Relaxed structures from a DFT study of interstitial Ru in ZrO2 (P42/nmc)

They can include metastable forms and reference structures, such as a clean host or a free molecule. Learned potentials proposed many of the starting structures, and made any amorphous part.

A periodic cell (O40RuZr20, charge +2), relaxed in r2SCAN:
61
Lattice="3.6008 7.2017 -5.2272 3.6008 7.2017 5.2272 7.2017 -3.6008 -5.2272" pbc="T T T"
O 9.814 2.64 -7.977
O 8.08 4.525 -7.581
Zr 6.298 4.509 -6.509
Zr 9.86 4.473 -6.511
O 6.347 6.44 -5.683
O 6.294 2.688 -5.428
O 9.894 2.68 -5.423
O 9.937 6.245 -5.41
O 13.472 9.874 -5.395
O 8.132 0.879 -4.962
O 4.552 4.529 -4.981
O 8.057 4.483 -4.965
O 11.668 8.108 -4.969
O 8.334 8.087 -4.825
Ru 6.298 8.08 -4.489
Zr 4.593 2.692 -3.96
Zr 11.689 6.302 -3.964
Zr 8.098 2.683 -3.921
Zr 11.686 9.886 -3.886
Zr 7.932 -0.855 -3.846
Zr 4.328 6.23 -3.82
Zr 8.252 6.221 -3.847
Zr 8.244 9.947 -3.834
O 6.296 6.48 -3.11
O 6.284 9.672 -3.099
O 2.725 2.701 -3.022
O 6.229 -0.912 -2.771
O 6.35 2.707 -2.807
O 9.841 2.671 -2.799
O 9.958 6.275 -2.773
O 9.956 9.918 -2.756
O 4.593 0.931 -2.414
O 4.509 4.532 -2.356
O 8.072 11.641 -2.358
O 8.112 0.79 -2.344
O 8.08 4.581 -2.343
O 4.427 8.049 -2.276
O 11.702 8.037 -2.347
O 8.151 8.09 -2.278
Zr 2.696 0.884 -1.767
Zr 6.328 0.856 -1.257
Zr 6.288 4.411 -1.272
Zr 2.681 4.46 -1.281
Zr 9.863 4.511 -1.26
Zr 6.29 8.085 -1.29
Zr 9.915 8.092 -1.286
Zr 6.3 11.767 -1.265
O 2.667 2.529 -0.442
O 6.307 6.237 -0.391
O 6.283 9.936 -0.391
O 6.314 2.7 -0.177
O 9.854 6.322 -0.182
O 4.438 4.447 0.247
O 8.116 4.46 0.256
O 4.569 8.072 0.28
O 8.021 8.102 0.28
O 0.66 0.882 0.4
Zr 4.397 6.28 1.267
Zr 8.099 6.265 1.258
O 6.263 6.275 2.2
O 4.4 8.047 2.816

A periodic cell (O40RuZr20, charge +4), relaxed in r2SCAN:
61
Lattice="3.6008 7.2017 -5.2272 3.6008 7.2017 5.2272 7.2017 -3.6008 -5.2272" pbc="T T T"
O 9.86 2.658 -8.017
O 8.096 4.508 -7.632
Zr 9.901 4.487 -6.571
Zr 6.3 4.467 -6.528
O 6.264 2.666 -5.462
O 9.92 2.703 -5.457
O 9.868 6.296 -5.452
O 13.55 9.889 -5.433
O 6.291 6.399 -5.341
O 8.086 0.924 -5.072
O 8.087 4.45 -5.069
O 4.519 4.446 -5.046
O 8.009 8.092 -4.974
O 11.69 8.118 -5.034
Zr 8.094 2.689 -3.95
Zr 7.94 -0.778 -3.95
Zr 4.547 2.638 -3.936
Zr 4.369 6.118 -3.917
Zr 8.246 6.151 -3.947
Zr 11.735 6.336 -3.926
Ru 6.287 8.088 -3.932
Zr 11.699 9.883 -3.913
Zr 8.223 10.045 -3.91
O 6.302 6.366 -2.876
O 6.283 9.82 -2.891
O 6.262 -0.929 -2.82
O 2.716 2.673 -2.82
O 6.331 2.687 -2.831
O 9.855 2.687 -2.828
O 9.926 6.3 -2.822
O 9.934 9.915 -2.792
O 4.593 8.079 -2.484
O 7.994 8.106 -2.507
O 8.107 0.835 -2.428
O 4.535 0.892 -2.434
O 4.509 4.504 -2.412
O 8.082 4.541 -2.425
O 11.7 8.061 -2.406
O 8.082 11.67 -2.414
Zr 2.7 0.884 -1.52
Zr 6.341 0.875 -1.352
Zr 6.285 4.437 -1.283
Zr 2.691 4.504 -1.296
Zr 9.857 4.486 -1.349
Zr 9.897 8.081 -1.341
Zr 6.305 11.722 -1.286
Zr 6.293 8.078 -1.111
O 6.234 2.671 -0.207
O 6.293 6.238 -0.194
O 9.916 6.275 -0.227
O 6.293 9.924 -0.2
O 2.669 2.569 -0.127
O 8.098 4.444 0.194
O 4.459 4.514 0.182
O 4.51 8.107 0.196
O 8.078 8.054 0.189
O 0.948 0.875 0.275
Zr 8.056 6.224 1.301
Zr 4.441 6.318 1.302
O 6.276 6.291 2.413
O 4.457 8.077 2.801

A periodic cell (O40RuZr20), relaxed in r2SCAN:
61
Lattice="3.6008 7.2017 -5.2272 3.6008 7.2017 5.2272 7.2017 -3.6008 -5.2272" pbc="T T T"
O 9.909 2.765 -8.143
O 8.154 4.583 -7.626
Zr 6.349 4.476 -6.576
Zr 9.97 4.459 -6.597
O 9.996 2.679 -5.553
O 6.343 6.277 -5.598
O 13.408 9.849 -5.556
O 9.871 6.244 -5.494
O 6.301 2.699 -5.43
O 8.142 4.366 -5.098
O 4.526 4.518 -5.105
O 8.132 0.907 -5.044
O 11.54 8.114 -4.964
O 8.106 8.064 -4.649
Zr 8.089 -0.928 -4.045
Zr 8.175 6.081 -4.043
Zr 4.485 6.323 -4.036
Zr 11.765 9.915 -3.993
Zr 8.064 2.64 -3.913
Zr 4.511 2.828 -3.931
Zr 11.692 6.346 -3.892
Zr 8.244 9.987 -3.892
Ru 6.394 8.034 -3.339
O 6.318 6.002 -3.064
O 6.29 10.1 -3.035
O 6.382 -0.934 -2.865
O 2.715 2.64 -2.904
O 6.265 2.659 -2.858
O 9.916 2.668 -2.936
O 10.036 9.978 -2.863
O 9.836 6.353 -2.838
O 8.093 0.965 -2.385
O 8.093 4.409 -2.436
O 4.47 4.469 -2.435
O 11.757 8.076 -2.417
O 8.155 11.718 -2.436
O 4.643 8.046 -2.317
O 4.521 0.757 -2.129
O 8.166 8.558 -1.974
Zr 2.654 0.872 -1.377
Zr 6.281 4.466 -1.361
Zr 6.345 11.743 -1.423
Zr 6.365 0.872 -1.294
Zr 2.729 4.467 -1.319
Zr 9.867 4.549 -1.342
Zr 9.999 8.146 -1.32
Zr 6.368 8.161 -0.904
O 2.643 2.657 -0.357
O 6.233 2.701 -0.267
O 6.284 6.23 -0.303
O 9.782 6.394 -0.259
O 6.205 10.068 -0.207
O 0.57 0.903 0.133
O 4.479 4.483 0.174
O 8.103 4.5 0.2
O 4.502 8.127 0.293
O 7.939 8.136 0.548
Zr 4.489 6.274 1.249
Zr 8.149 6.26 1.376
O 6.28 6.308 2.282
O 4.454 8.125 2.829

A periodic cell (O40RuZr20, charge +1, atomic moments summing to 1 μB), relaxed in r2SCAN:
61
Lattice="3.6008 7.2017 -5.2272 3.6008 7.2017 5.2272 7.2017 -3.6008 -5.2272" pbc="T T T"
O 9.907 2.741 -8.124
O 8.128 4.539 -7.622
Zr 6.329 4.479 -6.562
Zr 9.954 4.475 -6.585
O 6.316 6.273 -5.577
O 6.263 2.698 -5.471
O 9.968 2.7 -5.524
O 9.871 6.273 -5.491
O 13.491 9.867 -5.524
O 8.101 0.957 -5.068
O 8.128 4.412 -5.074
O 4.5 4.476 -5.08
O 11.622 8.122 -5.01
O 8.026 8.09 -4.747
Zr 8.041 -0.807 -4.033
Zr 8.179 6.131 -4.014
Zr 4.443 6.214 -4.016
Zr 11.736 9.902 -3.965
Zr 8.101 2.682 -3.926
Zr 4.523 2.754 -3.911
Zr 11.694 6.358 -3.897
Zr 8.213 10.012 -3.945
Ru 6.331 8.092 -3.389
O 6.29 10.141 -3.053
O 6.316 6.053 -3.034
O 6.347 -0.945 -2.863
O 2.705 2.635 -2.916
O 9.905 2.642 -2.905
O 6.308 2.711 -2.868
O 9.867 6.364 -2.855
O 9.974 9.918 -2.873
O 8.072 0.929 -2.417
O 4.476 4.466 -2.432
O 8.143 4.454 -2.412
O 11.736 8.088 -2.421
O 8.153 11.718 -2.43
O 4.638 8.058 -2.273
O 4.536 0.85 -2.212
O 8.075 8.311 -2.112
Zr 2.68 0.889 -1.369
Zr 6.302 4.469 -1.369
Zr 6.325 11.724 -1.402
Zr 6.358 0.88 -1.308
Zr 2.717 4.495 -1.328
Zr 9.9 4.534 -1.288
Zr 9.946 8.14 -1.346
Zr 6.337 8.116 -0.912
O 2.634 2.699 -0.365
O 6.245 2.702 -0.27
O 9.875 6.359 -0.259
O 6.313 6.211 -0.248
O 6.24 10.01 -0.233
O 4.484 4.51 0.163
O 8.133 4.48 0.213
O 0.768 0.893 0.271
O 4.5 8.118 0.329
O 8.024 8.1 0.453
Zr 4.486 6.273 1.286
Zr 8.118 6.239 1.36
O 6.293 6.343 2.31
O 4.456 8.114 2.886

A periodic cell (O40RuZr20, charge +3, atomic moments summing to 0.9 μB), relaxed in r2SCAN:
61
Lattice="3.6008 7.2017 -5.2272 3.6008 7.2017 5.2272 7.2017 -3.6008 -5.2272" pbc="T T T"
O 9.819 2.632 -7.97
O 8.086 4.528 -7.589
Zr 6.307 4.509 -6.503
Zr 9.874 4.478 -6.519
O 6.335 6.459 -5.631
O 6.293 2.685 -5.425
O 9.894 2.682 -5.421
O 9.918 6.268 -5.411
O 13.501 9.892 -5.38
O 8.133 0.886 -4.979
O 4.545 4.51 -4.988
O 8.055 4.478 -4.981
O 11.675 8.122 -4.989
O 8.231 8.092 -4.856
Ru 6.297 8.082 -4.395
Zr 4.596 2.673 -3.957
Zr 11.705 6.318 -3.971
Zr 7.915 -0.822 -3.86
Zr 8.094 2.682 -3.931
Zr 8.27 6.188 -3.861
Zr 11.69 9.887 -3.88
Zr 4.319 6.181 -3.824
Zr 8.258 9.991 -3.833
O 6.298 6.501 -3.092
O 6.283 9.656 -3.087
O 2.728 2.693 -2.999
O 6.228 -0.908 -2.781
O 6.351 2.694 -2.795
O 9.836 2.677 -2.791
O 9.959 6.272 -2.781
O 9.959 9.93 -2.747
O 8.12 0.782 -2.358
O 4.584 0.923 -2.43
O 4.516 4.534 -2.359
O 8.07 4.585 -2.358
O 11.698 8.037 -2.358
O 8.067 11.638 -2.36
O 4.434 8.053 -2.304
O 8.146 8.101 -2.305
Zr 2.695 0.886 -1.757
Zr 6.335 0.861 -1.286
Zr 6.284 4.399 -1.254
Zr 2.674 4.459 -1.277
Zr 9.852 4.506 -1.288
Zr 6.291 8.086 -1.272
Zr 9.906 8.089 -1.293
Zr 6.302 11.775 -1.25
O 2.668 2.511 -0.397
O 6.318 6.234 -0.374
O 6.274 9.937 -0.374
O 6.287 2.68 -0.157
O 9.873 6.299 -0.182
O 8.11 4.447 0.237
O 4.443 4.464 0.239
O 4.553 8.082 0.263
O 8.036 8.09 0.261
O 0.764 0.875 0.37
Zr 4.391 6.298 1.272
Zr 8.082 6.251 1.253
O 6.258 6.276 2.227
O 4.405 8.05 2.8

A periodic cell (O40RuZr20, charge +6), relaxed in r2SCAN:
61
Lattice="3.6008 7.2017 -5.2272 3.6008 7.2017 5.2272 7.2017 -3.6008 -5.2272" pbc="T T T"
O 9.855 2.646 -7.97
O 8.102 4.506 -7.679
Zr 9.903 4.474 -6.565
Zr 6.303 4.486 -6.527
O 6.269 2.685 -5.41
O 9.918 2.683 -5.411
O 9.86 6.33 -5.419
O 6.304 6.368 -5.364
O 13.592 9.949 -5.376
O 8.063 0.926 -5.123
O 4.496 4.448 -5.076
O 8.12 4.442 -5.122
O 11.73 8.149 -5.093
O 7.922 8.092 -4.955
Zr 7.889 -0.745 -3.973
Zr 8.094 2.684 -3.985
Zr 8.299 6.114 -3.972
Zr 4.57 2.621 -3.934
Zr 4.333 6.079 -3.896
Zr 11.755 6.361 -3.925
Ru 6.292 8.085 -3.929
Zr 11.696 9.884 -3.876
Zr 8.258 10.088 -3.892
O 6.311 6.458 -2.896
O 6.273 9.714 -2.898
O 6.261 -0.917 -2.788
O 6.359 2.646 -2.769
O 2.73 2.695 -2.803
O 9.829 2.723 -2.77
O 9.925 6.285 -2.788
O 9.935 9.923 -2.741
O 8.16 0.792 -2.487
O 8.028 4.579 -2.484
O 4.574 8.06 -2.483
O 8.012 8.115 -2.487
O 11.689 8.063 -2.452
O 4.532 0.88 -2.444
O 4.544 4.519 -2.445
O 8.043 11.651 -2.445
Zr 2.692 0.883 -1.54
Zr 6.387 0.863 -1.402
Zr 9.803 4.503 -1.402
Zr 2.685 4.484 -1.299
Zr 9.888 8.094 -1.338
Zr 6.274 4.392 -1.23
Zr 6.312 11.776 -1.232
Zr 6.292 8.083 -1.087
O 6.287 6.243 -0.182
O 9.927 6.239 -0.193
O 6.298 9.925 -0.183
O 2.674 2.6 -0.138
O 6.196 2.617 -0.149
O 8.058 4.418 0.135
O 4.487 4.516 0.152
O 8.101 8.045 0.177
O 4.484 8.122 0.178
O 1.058 0.876 0.276
Zr 8.032 6.204 1.302
Zr 4.415 6.343 1.295
O 6.256 6.271 2.425
O 4.455 8.09 2.783

A periodic cell (O40RuZr20, charge +6, atomic moments summing to 1.8 μB), relaxed in r2SCAN:
61
Lattice="3.6008 7.2017 -5.2272 3.6008 7.2017 5.2272 7.2017 -3.6008 -5.2272" pbc="T T T"
O 9.825 2.648 -7.977
O 8.095 4.53 -7.67
Zr 9.902 4.486 -6.57
Zr 6.296 4.503 -6.53
O 6.246 2.7 -5.427
O 9.916 2.699 -5.426
O 9.85 6.338 -5.441
O 6.315 6.41 -5.401
O 13.582 9.968 -5.382
O 8.054 0.958 -5.126
O 8.102 4.446 -5.123
O 4.493 4.465 -5.058
O 11.711 8.167 -5.086
O 7.911 8.122 -4.884
Zr 7.877 -0.7 -3.999
Zr 8.083 2.703 -3.979
Zr 8.292 6.105 -3.991
Zr 4.569 2.649 -3.926
Zr 4.294 6.079 -3.882
Zr 11.731 6.384 -3.926
Ru 6.273 8.093 -3.921
Zr 11.679 9.898 -3.89
Zr 8.262 10.113 -3.883
O 6.31 6.457 -2.96
O 6.247 9.724 -2.95
O 6.264 -0.915 -2.812
O 2.719 2.702 -2.837
O 6.352 2.659 -2.784
O 9.813 2.739 -2.783
O 9.904 6.303 -2.811
O 9.931 9.942 -2.752
O 8.162 0.806 -2.491
O 8.005 4.592 -2.486
O 4.538 0.893 -2.402
O 4.528 4.528 -2.429
O 4.588 8.027 -2.427
O 7.974 8.147 -2.438
O 11.668 8.065 -2.443
O 8.031 11.668 -2.431
Zr 2.685 0.896 -1.585
Zr 6.398 0.871 -1.409
Zr 9.771 4.521 -1.406
Zr 2.663 4.498 -1.303
Zr 9.86 8.113 -1.343
Zr 6.257 4.391 -1.229
Zr 6.305 11.806 -1.229
Zr 6.28 8.098 -1.032
O 2.622 2.586 -0.165
O 6.176 2.624 -0.155
O 6.285 6.238 -0.218
O 9.913 6.261 -0.214
O 6.275 9.957 -0.216
O 8.052 4.426 0.142
O 4.462 4.525 0.17
O 4.485 8.135 0.229
O 8.077 8.062 0.224
O 1.03 0.872 0.356
Zr 8.035 6.209 1.299
Zr 4.393 6.343 1.302
O 6.244 6.294 2.387
O 4.429 8.102 2.832

A periodic cell (O40RuZr20, charge +5, atomic moments summing to 0.9 μB), relaxed in r2SCAN:
61
Lattice="3.6008 7.2017 -5.2272 3.6008 7.2017 5.2272 7.2017 -3.6008 -5.2272" pbc="T T T"
O 9.851 2.651 -7.996
O 8.099 4.51 -7.652
Zr 9.905 4.478 -6.569
Zr 6.3 4.483 -6.524
O 6.265 2.678 -5.437
O 9.922 2.689 -5.438
O 9.857 6.319 -5.44
O 6.3 6.373 -5.367
O 13.585 9.93 -5.406
O 8.071 0.93 -5.096
O 4.501 4.441 -5.055
O 8.112 4.439 -5.095
O 11.717 8.139 -5.063
O 7.956 8.09 -4.946
Zr 7.898 -0.751 -3.963
Zr 8.094 2.684 -3.969
Zr 8.29 6.12 -3.962
Zr 4.56 2.625 -3.934
Zr 4.338 6.086 -3.905
Zr 11.751 6.353 -3.925
Ru 6.291 8.086 -3.929
Zr 11.696 9.883 -3.891
Zr 8.252 10.08 -3.9
O 6.308 6.424 -2.906
O 6.278 9.75 -2.908
O 6.253 -0.919 -2.81
O 2.726 2.689 -2.817
O 6.349 2.658 -2.798
O 9.838 2.711 -2.8
O 9.933 6.287 -2.81
O 9.94 9.919 -2.767
O 8.141 0.799 -2.458
O 8.046 4.572 -2.455
O 4.578 8.068 -2.478
O 8.009 8.109 -2.483
O 4.529 0.885 -2.429
O 4.534 4.521 -2.423
O 11.693 8.06 -2.425
O 8.054 11.649 -2.424
Zr 2.693 0.884 -1.524
Zr 6.367 0.868 -1.386
Zr 9.823 4.498 -1.386
Zr 2.688 4.486 -1.297
Zr 9.889 8.089 -1.342
Zr 6.278 4.412 -1.246
Zr 6.308 11.755 -1.248
Zr 6.293 8.083 -1.103
O 6.202 2.636 -0.178
O 6.291 6.245 -0.197
O 9.931 6.25 -0.214
O 6.295 9.922 -0.199
O 2.677 2.595 -0.143
O 8.071 4.426 0.165
O 4.482 4.523 0.174
O 8.094 8.048 0.191
O 4.492 8.12 0.193
O 1.022 0.878 0.286
Zr 8.036 6.212 1.301
Zr 4.425 6.339 1.295
O 6.26 6.277 2.411
O 4.458 8.085 2.799

A periodic cell (O40RuZr20, charge +6, atomic moments summing to 1.9 μB), relaxed in r2SCAN:
61
Lattice="3.6008 7.2017 -5.2272 3.6008 7.2017 5.2272 7.2017 -3.6008 -5.2272" pbc="T T T"
O 9.783 2.705 -8.004
O 8.02 4.602 -7.62
Zr 9.811 4.51 -6.592
Zr 6.243 4.385 -6.477
O 6.201 6.262 -5.622
O 6.114 2.649 -5.379
O 9.855 6.236 -5.358
O 13.434 9.894 -5.436
O 9.922 2.771 -5.331
O 8.046 1.002 -5.11
O 7.979 4.429 -5.061
O 4.39 4.554 -5.078
O 11.816 7.93 -5.089
O 7.903 8.099 -4.959
O 4.697 0.902 -4.107
Zr 8.04 -0.786 -4.04
Zr 8.002 6.231 -4.026
Zr 4.325 6.374 -4.018
Zr 11.7 9.746 -3.997
Zr 8.217 9.906 -3.972
Zr 8.023 2.706 -3.894
Zr 4.628 2.996 -3.837
Zr 11.407 6.289 -3.826
O 6.192 6.307 -3.005
O 6.28 9.941 -3.015
O 6.313 -0.909 -2.759
O 9.744 6.344 -2.764
O 9.981 9.885 -2.788
O 9.761 2.607 -2.726
O 6.319 2.761 -2.709
O 4.338 8.086 -2.556
O 8.081 0.847 -2.474
O 11.735 7.941 -2.471
O 8.16 8.2 -2.48
O 8.121 11.757 -2.459
O 4.423 4.486 -2.411
O 8.045 4.549 -2.447
O 4.495 0.926 -1.938
Zr 6.238 8.119 -1.947
Zr 9.958 8.104 -1.395
Zr 6.296 11.69 -1.353
Zr 6.425 0.811 -1.294
Zr 6.301 4.421 -1.301
Zr 9.777 4.522 -1.309
Zr 2.521 0.924 -1.247
Zr 2.69 4.643 -1.238
O 6.753 6.618 -0.452
O 2.616 2.805 -0.389
O 6.694 9.588 -0.433
O 6.299 2.588 -0.171
O 9.79 6.339 -0.182
O 0.837 0.956 0.158
O 8.006 4.383 0.166
O 4.644 4.6 0.167
O 4.599 8.081 0.196
Ru 6.454 8.088 0.761
Zr 8.256 6.006 1.345
Zr 4.24 6.218 1.416
O 6.279 6.644 2.073
O 6.266 9.53 2.086
O 4.3 8.081 2.788

A periodic cell (O40RuZr20, charge +6), relaxed in r2SCAN:
61
Lattice="3.6008 7.2017 -5.2272 3.6008 7.2017 5.2272 7.2017 -3.6008 -5.2272" pbc="T T T"
O 9.789 2.721 -7.993
O 8.004 4.586 -7.628
Zr 9.801 4.507 -6.614
Zr 6.233 4.364 -6.465
O 6.253 6.275 -5.65
O 6.064 2.604 -5.376
O 9.876 6.211 -5.37
O 13.451 9.885 -5.425
O 9.951 2.797 -5.315
O 8.066 1 -5.099
O 7.96 4.404 -5.067
O 4.445 4.6 -5.075
O 11.782 7.95 -5.077
O 7.984 8.083 -4.992
O 4.602 0.907 -4.072
Zr 8.046 -0.796 -4.014
Zr 7.987 6.221 -4.044
Zr 4.341 6.413 -3.997
Zr 11.702 9.743 -3.991
Zr 8.2 9.884 -3.982
Zr 8.014 2.704 -3.865
Zr 4.593 3.048 -3.843
Zr 11.407 6.308 -3.819
O 6.204 6.322 -3.024
O 6.28 9.938 -3.028
O 6.296 -0.926 -2.778
O 9.743 6.345 -2.771
O 9.983 9.875 -2.791
O 9.754 2.613 -2.713
O 6.293 2.764 -2.724
O 8.047 4.539 -2.452
O 11.761 7.937 -2.463
O 4.368 8.1 -2.513
O 8.164 8.209 -2.467
O 8.064 0.845 -2.448
O 4.421 4.516 -2.408
O 8.117 11.752 -2.447
O 4.496 0.914 -2.098
Zr 6.278 8.12 -1.874
Zr 9.982 8.095 -1.407
Zr 6.378 0.814 -1.286
Zr 2.552 0.926 -1.273
Zr 6.302 4.434 -1.3
Zr 9.789 4.516 -1.307
Zr 6.286 11.689 -1.334
Zr 2.709 4.656 -1.203
O 6.74 6.532 -0.454
O 2.657 2.791 -0.4
O 6.663 9.687 -0.418
O 6.294 2.608 -0.185
O 9.75 6.364 -0.183
O 0.834 0.973 0.16
O 8.032 4.354 0.154
O 4.613 4.588 0.172
O 4.625 8.084 0.221
Ru 6.437 8.087 0.741
Zr 8.225 5.965 1.328
Zr 4.242 6.19 1.443
O 6.275 6.62 2.045
O 6.263 9.544 2.067
O 4.317 8.083 2.799

A periodic cell (O40RuZr20, charge +6, atomic moments summing to 3.7 μB), relaxed in r2SCAN:
61
Lattice="3.6008 7.2017 -5.2272 3.6008 7.2017 5.2272 7.2017 -3.6008 -5.2272" pbc="T T T"
O 9.78 2.7 -8.003
O 8.025 4.609 -7.635
Zr 9.802 4.515 -6.59
Zr 6.259 4.395 -6.484
O 6.213 6.251 -5.613
O 6.156 2.679 -5.376
O 9.856 6.246 -5.355
O 13.435 9.891 -5.431
O 9.922 2.766 -5.332
O 8.034 0.994 -5.1
O 8.014 4.429 -5.074
O 4.383 4.538 -5.074
O 11.809 7.947 -5.078
O 7.893 8.106 -4.913
O 4.724 0.904 -4.3
Zr 8.049 -0.799 -4.041
Zr 8.008 6.199 -4.02
Zr 4.326 6.357 -4.009
Zr 11.693 9.767 -3.993
Zr 8.232 9.945 -3.954
Zr 8.029 2.7 -3.896
Zr 4.642 2.974 -3.85
Zr 11.399 6.308 -3.815
O 6.196 6.28 -3.004
O 6.289 9.951 -3.028
O 6.312 -0.889 -2.764
O 9.733 6.333 -2.758
O 9.983 9.895 -2.781
O 9.767 2.613 -2.722
O 6.316 2.739 -2.709
O 8.094 0.849 -2.474
O 8.041 4.53 -2.459
O 11.72 7.943 -2.452
O 4.335 8.086 -2.539
O 8.169 8.206 -2.488
O 8.129 11.758 -2.457
O 4.416 4.472 -2.411
Zr 6.247 8.117 -1.984
O 4.484 0.915 -1.838
Zr 9.944 8.101 -1.364
Zr 6.435 0.819 -1.293
Zr 6.287 4.429 -1.311
Zr 9.778 4.506 -1.309
Zr 6.297 11.687 -1.349
Zr 2.506 0.92 -1.237
Zr 2.684 4.645 -1.24
O 6.695 6.613 -0.467
O 6.637 9.592 -0.455
O 2.603 2.806 -0.396
O 6.29 2.601 -0.167
O 9.821 6.311 -0.19
O 0.85 0.936 0.178
O 8.001 4.398 0.159
O 4.642 4.606 0.169
O 4.578 8.086 0.235
Ru 6.441 8.09 0.756
Zr 8.269 6.03 1.326
Zr 4.239 6.219 1.415
O 6.292 6.653 2.071
O 6.279 9.526 2.078
O 4.306 8.087 2.801

A periodic cell (O40RuZr20, charge +5, atomic moments summing to 0.9 μB), relaxed in r2SCAN:
61
Lattice="3.6008 7.2017 -5.2272 3.6008 7.2017 5.2272 7.2017 -3.6008 -5.2272" pbc="T T T"
O 9.849 2.744 -7.993
O 8.203 4.696 -7.562
Zr 6.19 4.359 -6.578
Zr 10.091 4.246 -6.462
Ru 8.198 6.329 -6.484
O 9.915 6.254 -5.627
O 6.511 6.377 -5.513
O 6.362 2.695 -5.422
O 13.487 9.85 -5.396
O 9.905 2.604 -5.349
O 4.639 4.583 -5.058
O 8.176 4.642 -5.104
O 11.613 8.073 -5.061
O 8.08 0.864 -5.031
O 8.303 7.968 -5.027
Zr 4.518 2.803 -3.993
Zr 11.684 9.83 -3.998
Zr 8.081 -0.899 -3.889
Zr 8.114 2.668 -3.926
Zr 4.4 6.334 -3.853
Zr 11.743 6.293 -3.877
Zr 8.113 9.901 -3.929
Zr 8.062 6.316 -3.656
O 6.202 -0.702 -2.831
O 2.725 2.64 -2.807
O 6.261 2.658 -2.829
O 9.919 2.74 -2.805
O 6.231 6.321 -2.807
O 9.925 6.307 -2.832
O 6.289 9.875 -2.826
O 9.961 9.971 -2.812
O 8.171 0.967 -2.474
O 8.068 11.655 -2.454
O 4.447 4.515 -2.431
O 8.051 4.49 -2.411
O 4.497 8.133 -2.43
O 8.124 8.122 -2.385
O 11.74 8.067 -2.435
O 4.419 0.799 -2.254
Zr 6.312 11.719 -1.354
Zr 2.472 1.057 -1.318
Zr 6.452 1.113 -1.348
Zr 9.834 4.442 -1.306
Zr 2.69 4.451 -1.282
Zr 6.224 4.56 -1.295
Zr 9.966 8.068 -1.297
Zr 6.328 8.198 -1.296
O 2.739 2.697 -0.157
O 6.304 2.771 -0.189
O 6.323 6.34 -0.225
O 9.873 6.277 -0.232
O 6.324 9.985 -0.187
O 0.912 0.873 0.195
O 4.533 4.503 0.211
O 8.117 4.467 0.207
O 4.499 8.099 0.203
O 8.1 8.176 0.222
Zr 8.087 6.313 1.089
Zr 4.524 6.275 1.342
O 6.353 6.241 2.446
O 4.446 8.118 2.789

A periodic cell (O40RuZr20, charge +5, atomic moments summing to 0.9 μB), relaxed in r2SCAN:
61
Lattice="3.6008 7.2017 -5.2272 3.6008 7.2017 5.2272 7.2017 -3.6008 -5.2272" pbc="T T T"
O 9.898 2.679 -7.986
O 8.214 4.462 -7.664
Zr 6.559 4.397 -6.589
Zr 10.003 4.544 -6.483
O 13.358 9.925 -5.591
O 6.036 6.28 -5.531
O 9.95 2.723 -5.399
O 6.282 2.756 -5.403
O 9.963 6.351 -5.392
O 8 7.99 -5.098
O 11.799 8.115 -5.067
O 8.142 0.944 -5.018
O 8.097 4.565 -5.042
O 4.254 4.66 -4.948
Zr 11.761 6.367 -3.988
Zr 8.107 9.765 -4.015
Zr 8.104 -0.884 -3.934
Zr 4.539 2.727 -3.927
Zr 8.167 2.724 -3.882
Zr 11.701 9.915 -3.859
Zr 8.248 6.275 -3.845
Zr 4.561 6.294 -3.555
O 6.329 -0.943 -2.795
O 2.69 2.639 -2.821
O 10.007 2.611 -2.774
O 6.355 2.765 -2.834
O 10.002 6.227 -2.777
O 6.416 6.303 -2.807
O 6.381 9.949 -2.838
O 9.883 10.007 -2.813
O 8.072 0.851 -2.483
O 4.618 0.991 -2.481
O 8.205 8.087 -2.451
O 8.117 4.508 -2.429
O 11.685 8.147 -2.43
O 4.509 4.483 -2.317
O 4.591 8.112 -2.327
O 8.204 11.926 -2.199
Zr 2.904 1.03 -1.419
Zr 6.162 11.455 -1.357
Zr 6.354 0.877 -1.343
Zr 6.312 4.407 -1.269
Zr 6.432 8.029 -1.281
Zr 9.942 8.197 -1.269
Zr 2.648 4.541 -1.248
Zr 9.732 4.773 -1.249
O 6.303 2.615 -0.185
O 2.642 2.661 -0.204
O 6.292 6.264 -0.234
O 6.309 9.821 -0.197
O 9.943 6.424 -0.149
O 8.13 4.517 0.203
O 8.115 8.124 0.195
O 0.674 0.736 0.279
O 4.513 4.424 0.292
O 4.498 8.118 0.304
Zr 4.586 6.275 1.194
Zr 8.157 6.339 1.319
O 6.411 6.368 2.382
O 4.508 7.879 3.019
Ru 4.294 6.297 4.164

A periodic cell (O40RuZr20, charge +4), relaxed in r2SCAN:
61
Lattice="3.6008 7.2017 -5.2272 3.6008 7.2017 5.2272 7.2017 -3.6008 -5.2272" pbc="T T T"
O 9.794 2.701 -7.995
O 8.053 4.319 -7.495
Zr 6.099 4.565 -6.634
Zr 10.053 4.693 -6.578
Ru 8.341 2.687 -6.344
O 6.545 2.679 -5.57
O 10.147 2.693 -5.605
O 6.354 6.233 -5.454
O 9.907 6.357 -5.447
O 13.487 9.871 -5.418
O 4.538 4.439 -5.057
O 8.373 1.065 -4.981
O 8.348 4.314 -4.994
O 8.113 8.075 -5.048
O 11.735 8.067 -4.955
Zr 11.624 9.912 -4.052
Zr 8.122 -0.939 -3.962
Zr 8.089 6.261 -3.958
Zr 11.678 6.251 -3.972
Zr 4.39 2.707 -3.89
Zr 4.471 6.252 -3.909
Zr 8.053 9.861 -3.943
Zr 8.058 2.689 -3.606
O 6.269 -0.95 -2.862
O 6.28 6.225 -2.885
O 9.809 9.876 -2.898
O 6.206 2.666 -2.846
O 9.923 2.721 -2.794
O 2.65 2.754 -2.818
O 9.916 6.318 -2.849
O 6.288 9.916 -2.832
O 4.428 0.881 -2.453
O 4.52 4.488 -2.452
O 8.019 8.003 -2.489
O 4.545 8.117 -2.489
O 8.008 11.733 -2.45
O 8.052 0.887 -2.354
O 8.106 4.494 -2.352
O 11.666 8.248 -2.265
Zr 9.731 7.97 -1.421
Zr 2.68 0.809 -1.298
Zr 6.204 0.935 -1.319
Zr 2.861 4.291 -1.287
Zr 9.962 4.456 -1.281
Zr 6.303 4.568 -1.301
Zr 6.276 8.114 -1.346
Zr 6.239 11.665 -1.28
O 6.368 2.707 -0.288
O 2.672 2.586 -0.198
O 10.002 6.329 -0.235
O 6.31 6.351 -0.24
O 6.302 9.865 -0.213
O 8.187 8.157 0.138
O 0.886 0.837 0.202
O 4.523 4.446 0.185
O 4.489 8.121 0.171
O 8.128 4.559 0.254
Zr 8.111 6.388 1.224
Zr 4.502 6.282 1.313
O 6.328 6.187 2.358
O 4.535 8.05 2.797
